Relaxed structures: Sr2Zn2P3

In Sr2Zn2P3, one P atom in 12 (4-fold site) was replaced by As, Sn or Pb. All runs used one cell of 28 atoms, in which the atoms and the lattice relaxed.

Sr2Zn2P3 (P-1), relaxed in r2SCAN:
{"group": "P-1", "cell": {"a": 4.149, "b": 8.213, "c": 9.635, "alpha": 80.84, "beta": 77.57, "gamma": 75.39}, "sites": [["P", "2i", 0.1075, 0.74, 0.0446], ["P", "2i", 0.3526, 0.0054, 0.2895], ["P", "2i", 0.4314, 0.5192, 0.6175], ["Sr", "2i", 0.1093, 0.2335, 0.5476], ["Sr", "2i", 0.2308, 0.3727, 0.1659], ["Zn", "2i", 0.0885, 0.9708, 0.852], ["Zn", "2i", 0.4618, 0.2616, 0.8149]]}

Sr2Zn2P3 (P-1), relaxed in PBEsol:
{"group": "P-1", "cell": {"a": 4.109, "b": 8.112, "c": 9.516, "alpha": 80.99, "beta": 77.54, "gamma": 75.35}, "sites": [["P", "2i", 0.108, 0.7388, 0.0447], ["P", "2i", 0.3521, 0.0053, 0.2909], ["P", "2i", 0.4299, 0.5217, 0.6182], ["Sr", "2i", 0.1087, 0.2336, 0.5487], ["Sr", "2i", 0.2316, 0.3718, 0.1651], ["Zn", "2i", 0.0881, 0.9715, 0.8519], ["Zn", "2i", 0.4604, 0.266, 0.8134]]}

As substituting for P (4-fold site) in Sr2Zn2P3 (P-1), 1 in 12, relaxed in r2SCAN:
28
Lattice="-7.9652 2.0813 -0.0131 -0.0012 8.3204 -0.0004 -1.0296 -2.0795 -9.3796" pbc="T T T"
P -3.059 2.08 -8.966
P -3.052 6.24 -8.963
Zn -8.647 4.165 -7.966
Zn -8.62 8.319 -8.006
Sr -5.852 2.065 -7.823
Sr -5.852 6.258 -7.813
Zn -2.917 0.001 -7.65
Zn -2.926 4.16 -7.644
P -8.66 2.075 -6.671
P -8.66 6.249 -6.664
P -4.768 0.004 -5.793
P -4.774 4.159 -5.799
Sr -2.426 2.081 -5.131
Sr -2.43 6.242 -5.14
Sr -6.587 2.082 -4.277
Sr -6.561 6.24 -4.236
P -4.223 4.155 -3.599
P -4.222 8.326 -3.596
P -0.344 2.075 -2.717
P -0.337 6.245 -2.721
Zn -6.064 4.111 -1.779
Zn -6.062 8.373 -1.78
Sr -3.139 2.078 -1.557
Sr -3.109 6.243 -1.571
Zn -0.383 0.001 -1.388
Zn -0.412 4.158 -1.403
P -5.939 2.081 -0.423
As -5.918 6.243 -0.425

As substituting for P (4-fold site) in Sr2Zn2P3 (P-1), 1 in 12, relaxed in PBEsol:
28
Lattice="-7.8669 2.0637 -0.0005 -0.0028 8.2439 -0.0005 -1.0018 -2.06 -9.2638" pbc="T T T"
P -3.02 2.061 -8.851
P -3.011 6.182 -8.848
Zn -8.537 4.129 -7.856
Zn -8.508 8.245 -7.894
Sr -5.775 2.047 -7.724
Sr -5.776 6.204 -7.715
Zn -2.903 0.001 -7.538
Zn -2.912 4.122 -7.533
P -8.542 2.058 -6.564
P -8.542 6.194 -6.556
P -4.718 0.01 -5.721
P -4.726 4.126 -5.728
Sr -2.389 2.063 -5.076
Sr -2.394 6.185 -5.085
Sr -6.497 2.064 -4.204
Sr -6.471 6.184 -4.162
P -4.144 4.113 -3.543
P -4.144 8.246 -3.541
P -0.336 2.055 -2.696
P -0.329 6.187 -2.7
Zn -5.954 4.073 -1.762
Zn -5.953 8.299 -1.763
Sr -3.092 2.058 -1.527
Sr -3.061 6.186 -1.541
Zn -0.369 0.001 -1.37
Zn -0.407 4.119 -1.389
P -5.856 2.064 -0.408
As -5.837 6.188 -0.413

Sn substituting for P (4-fold site) in Sr2Zn2P3 (P-1), 1 in 12, spin-polarized, relaxed in r2SCAN:
28
Lattice="-8.0238 2.0697 -0.0079 0.0106 8.3193 0.0046 -1.0358 -2.0862 -9.4885" pbc="T T T"
P -3.102 2.073 -9.067
P -3.045 6.236 -9.056
Zn -8.689 8.29 -8.093
Zn -8.708 4.153 -7.993
Sr -5.883 2.006 -7.875
Zn -2.892 0.003 -7.766
Sr -5.865 6.283 -7.842
Zn -2.926 4.144 -7.737
P -8.731 2.039 -6.727
P -8.723 6.247 -6.704
P -4.79 4.137 -5.864
P -4.775 0.002 -5.842
Sr -2.419 2.076 -5.184
Sr -2.439 6.227 -5.2
Sr -6.684 2.077 -4.358
Sr -6.593 6.225 -4.206
P -4.283 4.129 -3.666
P -4.269 8.341 -3.654
P -0.381 2.049 -2.755
P -0.328 6.249 -2.742
Zn -6.099 4.038 -1.858
Zn -6.057 8.438 -1.86
Sr -3.17 2.076 -1.555
Sr -3.05 6.254 -1.603
Zn -0.37 0.005 -1.393
Zn -0.463 4.132 -1.402
P -6 2.072 -0.434
Sn -5.953 6.24 -0.45

Sn substituting for P (4-fold site) in Sr2Zn2P3 (P-1), 1 in 12, spin-polarized, relaxed in PBEsol:
28
Lattice="-7.9208 2.0508 0.0065 0.0097 8.2403 0.0048 -1.0055 -2.0667 -9.3725" pbc="T T T"
P -3.059 2.055 -8.954
P -3.003 6.176 -8.94
Zn -8.568 8.213 -7.975
Zn -8.607 4.113 -7.885
Sr -5.799 1.985 -7.773
Sr -5.782 6.227 -7.741
Zn -2.885 0.003 -7.643
Zn -2.916 4.106 -7.622
P -8.605 2.021 -6.619
P -8.596 6.187 -6.595
P -4.714 0.003 -5.776
P -4.736 4.097 -5.797
Sr -2.377 2.058 -5.127
Sr -2.398 6.166 -5.143
Sr -6.584 2.057 -4.286
Sr -6.488 6.167 -4.137
P -4.197 4.091 -3.608
P -4.179 8.259 -3.597
P -0.365 2.031 -2.73
P -0.314 6.185 -2.716
Zn -5.983 3.993 -1.841
Zn -5.945 8.364 -1.838
Sr -3.005 6.198 -1.578
Sr -3.12 2.054 -1.526
Zn -0.353 0.004 -1.368
Zn -0.471 4.094 -1.398
P -5.911 2.053 -0.411
Sn -5.872 6.181 -0.432

Pb substituting for P (4-fold site) in Sr2Zn2P3 (P-1), 1 in 12, spin-polarized, relaxed in r2SCAN:
28
Lattice="-8.0249 2.0693 -0.0067 0.0132 8.3275 0.0053 -1.0355 -2.0894 -9.5106" pbc="T T T"
P -3.101 2.075 -9.092
P -3.042 6.24 -9.077
Zn -8.695 8.292 -8.108
Zn -8.738 4.154 -7.988
Sr -5.876 1.995 -7.88
Zn -2.893 0.002 -7.788
Zn -2.933 4.147 -7.753
Sr -5.858 6.297 -7.841
P -8.736 2.034 -6.738
P -8.727 6.252 -6.712
P -4.776 0 -5.853
P -4.793 4.136 -5.881
Sr -2.428 2.077 -5.189
Sr -2.446 6.231 -5.212
Sr -6.69 2.078 -4.385
Sr -6.583 6.229 -4.216
P -4.283 4.133 -3.673
P -4.263 8.349 -3.659
P -0.379 2.049 -2.761
P -0.315 6.253 -2.746
Zn -6.101 4.013 -1.886
Zn -6.051 8.474 -1.89
Sr -3.174 2.078 -1.559
Sr -3.032 6.264 -1.619
Zn -0.366 0.006 -1.394
Zn -0.466 4.13 -1.412
P -5.999 2.071 -0.427
Pb -5.917 6.246 -0.426

Pb substituting for P (4-fold site) in Sr2Zn2P3 (P-1), 1 in 12, spin-polarized, relaxed in PBEsol:
28
Lattice="-7.9263 2.0509 0.0061 0.0115 8.2477 0.0054 -1.0074 -2.0694 -9.3984" pbc="T T T"
P -3.061 2.056 -8.984
P -3.004 6.18 -8.966
Zn -8.58 8.215 -7.996
Zn -8.645 4.115 -7.884
Sr -5.796 1.974 -7.782
Zn -2.887 0.002 -7.668
Sr -5.779 6.242 -7.744
Zn -2.923 4.109 -7.644
P -8.616 2.017 -6.635
P -8.606 6.193 -6.608
P -4.715 0.003 -5.789
P -4.742 4.097 -5.817
Sr -2.406 6.169 -5.157
Sr -2.386 2.06 -5.133
Sr -6.597 2.058 -4.317
Sr -6.485 6.17 -4.148
P -4.201 4.094 -3.619
P -4.178 8.267 -3.605
P -0.365 2.03 -2.737
P -0.303 6.19 -2.723
Zn -5.991 3.967 -1.869
Zn -5.946 8.402 -1.87
Sr -2.987 6.208 -1.595
Sr -3.126 2.056 -1.53
Zn -0.351 0.005 -1.371
Zn -0.478 4.092 -1.411
P -5.914 2.053 -0.405
Pb -5.842 6.188 -0.411
